Relaxed structures: LiZnP

In LiZnP, every P atom was replaced by N, As or Sb. Each began in the structure of LiZnP, and the atoms and the lattice relaxed within its symmetry.

LiZnP (F-43m), relaxed in TPSS (VASP):
{"group": "F-43m", "cell": {"a": 5.721}, "sites": [["Li", "4a", 0, 0, 0], ["P", "4c", 0.25, 0.25, 0.25], ["Zn", "4b", 0, 0, 0.5]]}

LiZnN (F-43m), relaxed in TPSS (VASP):
{"group": "F-43m", "cell": {"a": 4.896}, "sites": [["Li", "4a", 0, 0, 0], ["N", "4c", 0.25, 0.25, 0.25], ["Zn", "4b", 0, 0, 0.5]]}

LiZnSb (F-43m), relaxed in PBEsol (Quantum ESPRESSO):
{"group": "F-43m", "cell": {"a": 6.285}, "sites": [["Li", "4a", 0, 0, 0], ["Sb", "4c", 0.25, 0.25, 0.25], ["Zn", "4b", 0, 0, 0.5]]}

LiZnSb (F-43m), relaxed in TPSS (VASP):
{"group": "F-43m", "cell": {"a": 6.349}, "sites": [["Li", "4a", 0, 0, 0], ["Sb", "4c", 0.25, 0.25, 0.25], ["Zn", "4b", 0, 0, 0.5]]}

LiZnAs (F-43m), held on the lattice of LiZnP, relaxed in r2SCAN (VASP):
{"group": "F-43m", "cell": {"a": 5.703}, "sites": [["As", "4c", 0.25, 0.25, 0.25], ["Li", "4a", 0, 0, 0], ["Zn", "4b", 0, 0, 0.5]]}

LiZnAs (F-43m), held on the lattice of LiZnP, relaxed in TPSS (VASP):
{"group": "F-43m", "cell": {"a": 5.721}, "sites": [["As", "4c", 0.25, 0.25, 0.25], ["Li", "4a", 0, 0, 0], ["Zn", "4b", 0, 0, 0.5]]}
